Relaxed structures: IrO2

Films of IrO2 with (110) faces were cut to different thicknesses. Each has the bulk's composition, and bare surfaces. The in-plane lattice was held at the bulk's, and all atoms relaxed.

The (110) surface of IrO2 (I41/amd), 4.1 Å film, relaxed in r2SCAN:
9
Lattice="5.4955 0 0 -2.7477 4.7885 0 0 0 15.7397" pbc="T T F"
O 1.556 0.494 6.444
O 1.192 4.294 6.444
Ir 1.374 2.394 6.544
Ir 2.748 0 7.87
O 2.748 1.933 7.87
O 0 2.856 7.87
Ir -1.374 2.394 9.196
O 3.94 0.494 9.296
O -1.192 4.294 9.296

The (110) surface of IrO2 (I41/amd), 4.1 Å film, relaxed in PBEsol:
9
Lattice="5.4802 0 0 -2.7401 4.7978 0 0 0 15.7397" pbc="T T F"
O 1.553 0.511 6.445
O 1.187 4.287 6.445
Ir 1.37 2.399 6.535
Ir 2.74 0 7.87
O 2.74 1.934 7.87
O 0 2.863 7.87
Ir -1.37 2.399 9.205
O 3.927 0.511 9.294
O -1.187 4.287 9.294

The (110) surface of IrO2 (I41/amd), 4.1 Å film, relaxed in r2SCAN+D3(BJ):
9
Lattice="5.4866 0 0 -2.7433 4.7737 0 0 0 15.7397" pbc="T T F"
O 1.55 0.488 6.444
O 1.193 4.286 6.444
Ir 1.372 2.387 6.535
Ir 2.743 0 7.87
O 2.743 1.933 7.87
O 0 2.84 7.87
Ir -1.372 2.387 9.205
O 3.937 0.488 9.295
O -1.193 4.286 9.295

The (110) surface of IrO2 (I41/amd), 5.5 Å film, relaxed in r2SCAN:
12
Lattice="5.4955 0 0 -2.7477 4.7885 0 0 0 17.1095" pbc="T T F"
O 1.295 0.417 6.735
Ir 1.374 2.394 6.732
O 1.453 4.372 6.735
O 2.979 1.998 7.616
O -0.232 2.79 7.616
Ir 2.748 0 7.806
Ir -1.374 2.394 9.303
O 3.89 0.396 9.493
O -1.142 4.393 9.493
Ir 0 0 10.377
O 0.079 1.978 10.374
O 2.669 2.811 10.374

The (110) surface of IrO2 (I41/amd), 5.5 Å film, relaxed in PBEsol:
12
Lattice="5.4802 0 0 -2.7401 4.7978 0 0 0 17.1095" pbc="T T F"
O 1.299 0.442 6.709
Ir 1.37 2.399 6.736
O 1.441 4.356 6.709
O 2.97 1.987 7.641
O -0.23 2.81 7.641
Ir 2.74 0 7.816
Ir -1.37 2.399 9.294
O 3.88 0.412 9.469
O -1.14 4.386 9.469
Ir 0 0 10.374
O 0.071 1.957 10.401
O 2.669 2.841 10.401

The (110) surface of IrO2 (I41/amd), 5.5 Å film, relaxed in r2SCAN+D3(BJ):
12
Lattice="5.4866 0 0 -2.7433 4.7737 0 0 0 17.1095" pbc="T T F"
O 1.295 0.411 6.725
Ir 1.372 2.387 6.724
O 1.448 4.363 6.725
O 2.973 1.996 7.619
O -0.229 2.777 7.619
Ir 2.743 0 7.806
Ir -1.372 2.387 9.303
O 3.886 0.39 9.49
O -1.142 4.383 9.49
Ir 0 0 10.385
O 0.076 1.976 10.384
O 2.667 2.797 10.384

The (110) surface of IrO2 (I41/amd), 6.8 Å film, relaxed in r2SCAN:
15
Lattice="5.4955 0 0 -2.7477 4.7885 0 0 0 18.4794" pbc="T T F"
O 1.374 0.468 6.593
O 1.374 4.32 6.593
Ir 1.374 2.394 6.738
O 3.003 1.974 7.599
O -0.255 2.814 7.599
Ir 2.748 0 7.806
O 4.122 0.352 9.24
Ir -1.374 2.394 9.24
O -1.374 4.436 9.24
Ir 0 0 10.673
O -0.255 1.974 10.88
O 3.003 2.814 10.88
Ir 1.374 2.394 11.742
O 1.374 0.468 11.887
O 1.374 4.32 11.887

The (110) surface of IrO2 (I41/amd), 6.8 Å film, relaxed in PBEsol:
15
Lattice="5.4802 0 0 -2.7401 4.7978 0 0 0 18.4794" pbc="T T F"
O 1.397 0.5 6.562
O 1.344 4.298 6.562
Ir 1.37 2.399 6.774
O 3.015 1.959 7.603
O -0.275 2.838 7.603
Ir 2.74 0 7.82
O 4.11 0.366 9.24
Ir -1.37 2.399 9.24
O -1.37 4.432 9.24
Ir 0 0 10.659
O -0.275 1.959 10.876
O 3.015 2.838 10.876
Ir 1.37 2.399 11.705
O 1.344 0.5 11.918
O 1.397 4.298 11.918

The (110) surface of IrO2 (I41/amd), 6.8 Å film, relaxed in r2SCAN+D3(BJ):
15
Lattice="5.4866 0 0 -2.7433 4.7737 0 0 0 18.4794" pbc="T T F"
O 1.37 0.46 6.59
O 1.373 4.313 6.59
Ir 1.372 2.387 6.736
O 2.999 1.973 7.6
O -0.256 2.801 7.6
Ir 2.743 0 7.806
O 4.115 0.345 9.24
Ir -1.372 2.387 9.24
O -1.372 4.429 9.24
Ir 0 0 10.673
O -0.256 1.973 10.88
O 2.999 2.801 10.88
Ir 1.372 2.387 11.744
O 1.373 0.46 11.89
O 1.37 4.313 11.89

The (110) surface of IrO2 (I41/amd), 8.2 Å film, relaxed in r2SCAN:
18
Lattice="5.4955 0 0 -2.7477 4.7885 0 0 0 19.8492" pbc="T T F"
O 1.469 0.52 6.412
O 1.279 4.268 6.412
Ir 1.374 2.394 6.872
O 3.032 1.982 7.646
O -0.284 2.807 7.646
Ir 2.748 0 7.756
O 4.121 0.33 9.235
Ir -1.374 2.394 9.247
O -1.373 4.458 9.235
Ir 0 0 10.602
O 0.001 2.064 10.614
O 2.747 2.725 10.614
Ir 1.374 2.394 12.093
O 1.09 0.413 12.203
O 1.658 4.376 12.203
Ir 2.748 0 12.977
O 2.653 1.874 13.437
O 0.095 2.914 13.437

The (110) surface of IrO2 (I41/amd), 8.2 Å film, relaxed in PBEsol:
18
Lattice="5.4802 0 0 -2.7401 4.7978 0 0 0 19.8492" pbc="T T F"
O 1.472 0.548 6.411
O 1.268 4.25 6.411
Ir 1.37 2.399 6.906
O 3.04 1.974 7.649
O -0.3 2.824 7.649
Ir 2.74 0 7.761
O 4.107 0.343 9.241
Ir -1.37 2.399 9.248
O -1.367 4.454 9.241
Ir 0 0 10.602
O 0.003 2.055 10.608
O 2.737 2.742 10.608
Ir 1.37 2.399 12.088
O 1.07 0.425 12.201
O 1.67 4.372 12.201
Ir 2.74 0 12.943
O 2.638 1.851 13.439
O 0.102 2.947 13.439

The (110) surface of IrO2 (I41/amd), 8.2 Å film, relaxed in r2SCAN+D3(BJ):
18
Lattice="5.4866 0 0 -2.7433 4.7737 0 0 0 19.8492" pbc="T T F"
O 1.463 0.511 6.415
O 1.28 4.263 6.415
Ir 1.372 2.387 6.867
O 3.027 1.98 7.646
O -0.283 2.794 7.646
Ir 2.743 0 7.759
O 4.114 0.325 9.235
Ir -1.372 2.387 9.248
O -1.371 4.448 9.235
Ir 0 0 10.601
O 0.001 2.061 10.614
O 2.743 2.712 10.614
Ir 1.372 2.387 12.09
O 1.088 0.407 12.203
O 1.655 4.366 12.203
Ir 2.743 0 12.982
O 2.652 1.876 13.435
O 0.091 2.898 13.435
